Cu2CdSnTe4 (Pmm2)

This crystal was built from Cu2CdSnSe4 (I-42m) by rearranging the Cd and Sn atoms into a pattern of space group Pmm2, then replacing Se by Te.

Method
GPAW relaxed the cell in PBEsol, with GPAW's PBE PAW data sets, plane waves to 550 eV, Gaussian smearing of 0.1 eV. That geometry also served for r2SCAN (VASP). A copy was also relaxed with the machine-learned potential PET-MAD-S 1.6.

Computing times, on virtual CPUs of a shared Intel Xeon server
Method | k-points | One run
PBEsol (GPAW) | 8×4×6 | 2.2 min on 6 CPUs
r2SCAN (VASP) | 8×4×6 | not given
MVS (VASP) | 8×4×6 | not given
HSE06 (VASP) | 8×4×6 | not given
PET-MAD-S 1.6 | n/a | under 1 s on 1 CPU
One run is the wall time to compute the 8-atom cell from scratch, at fixed geometry with those k-points, plus any analysis of its bands, orbitals and charges, which differs between methods. HSE06 (VASP) takes its exact exchange from every second k-point along each axis.

Optical values are for the mean permittivity over polarisations, from direct transitions, broadened by 0.1 eV or more, and lack excitons, local fields and phonons. They have a k-mesh of their own (12×6×10), which can leave them a few per cent off.

Structure
data_Cu2CdSnTe4
_symmetry_space_group_name_H-M 'Pmm2'
_symmetry_Int_Tables_number 25
_cell_length_a 4.392
_cell_length_b 8.743
_cell_length_c 6.129
_cell_angle_alpha 90
_cell_angle_beta 90
_cell_angle_gamma 90
loop_
_atom_site_label
_atom_site_fract_x
_atom_site_fract_y
_atom_site_fract_z
Cu1 0.5 0.2503 0.5003
Te1 0.5 0 0.2888
Te2 0.5 0.5 0.2842
Te3 0 0.2452 0.7126
Cd1 0 0 0.0161
Sn1 0 0.5 0.9851

Properties
Formation energy (eV/atom): PBEsol gives −0.154, PET-MAD-S 1.6 gives −0.261
Volume per atom (Å³): PBEsol gives 29.42, PET-MAD-S 1.6 gives 30.36
Reflectance at 589 nm (%): PBEsol gives 34.6, r2SCAN gives 28.7
Refractive index at 589 nm: PBEsol gives 3.37, r2SCAN gives 3.03

It has no band gap in PBEsol, and the states at the Fermi level are mainly Te p and Cu d. MVS in the program VASP disagrees on the band gap, giving 0.33 eV.

Experiment
A sample of this composition has been made, with a cell that fits I-42m (quoted by Sarmadian et al., 2016).

Stability
At 0 K, PET-MAD-S 1.6 finds no imaginary vibration in a supercell of 32 atoms.